Computed properties of ScGa6AlN8 (P-42m)

This crystal was built from YGa6AlN8 (P-42m; itself made from Ga3AlN4 by substitution) by replacing Y by Sc.

Our DFT code relaxed the cell in r2SCAN, with our DFT code's soft PAW datasets, plane waves to 500 eV, Gaussian smearing of 0.02 eV. That geometry also served for the hybrid HSE06 (VASP).

Computing times, on virtual CPUs of a shared AMD EPYC server
Method | k-points | One run
r2SCAN (our DFT code) | 6×6×3 | 81 s on 1 CPU
r2SCAN+SOC (our DFT code) | 6×6×3 | 90 s on 2 CPUs
HSE06 (VASP) | 3×3×2 | not given
HISS+SOC (our DFT code) | 3×3×2 | 7.1 min on 2 CPUs
One run is the wall time to compute the 16-atom cell from scratch, at fixed geometry with those k-points, plus any analysis of its bands, orbitals and charges, which differs between methods.

For the thermal conductivity, force constants were fitted to randomly displaced supercells, with k-meshes of their own, for the phonons' Boltzmann equation with three-phonon, four-phonon and isotope scattering. The crystal is perfect, ordered and at its 0 K volume, and conduction and scattering by electrons are left out. With r2SCAN or PBEsol, half of about 90 measured crystals came within a fifth and nine in ten within a factor of 2, not counting the softest and most anharmonic, for which no value is given. A random alloy can conduct several times less than an ordered one, and tens of times less if its masses differ widely. A learned potential lacks long-range dipole forces, and is typically 10 to 25% from DFT.

The crystal is tetragonal (P-42m). Its primitive cell in POSCAR format:
ScGa6AlN8
1.0
4.5264 0 0
0 4.5264 0
0 0 9.0658
N Al Ga Sc
8 1 6 1
Direct
0.7392 0.7392 0.3662
0.2608 0.2608 0.3662
0.2431 0.7569 0.1185
0.7569 0.2431 0.1185
0.7569 0.7569 0.8815
0.2431 0.2431 0.8815
0.2608 0.7392 0.6338
0.7392 0.2608 0.6338
0 0 0
0 0.5 0.2427
0.5 0 0.2427
0.5 0.5 0
0 0.5 0.7573
0.5 0 0.7573
0.5 0.5 0.5
0 0 0.5

At 0 K, r2SCAN finds no imaginary vibration at the zone centre.

Property | r2SCAN | HSE06
Band gap (eV) | 2.87 | 3.70
Formation energy (eV/atom) | −0.887 | n/a
Volume per atom (Å³) | 11.61 | n/a
Mean lattice thermal conductivity at 300 K (W/(m K)) | 75.4 | n/a

In r2SCAN the gap is direct; the valence edge is mainly N p; the conduction edge is mainly N s and Ga s.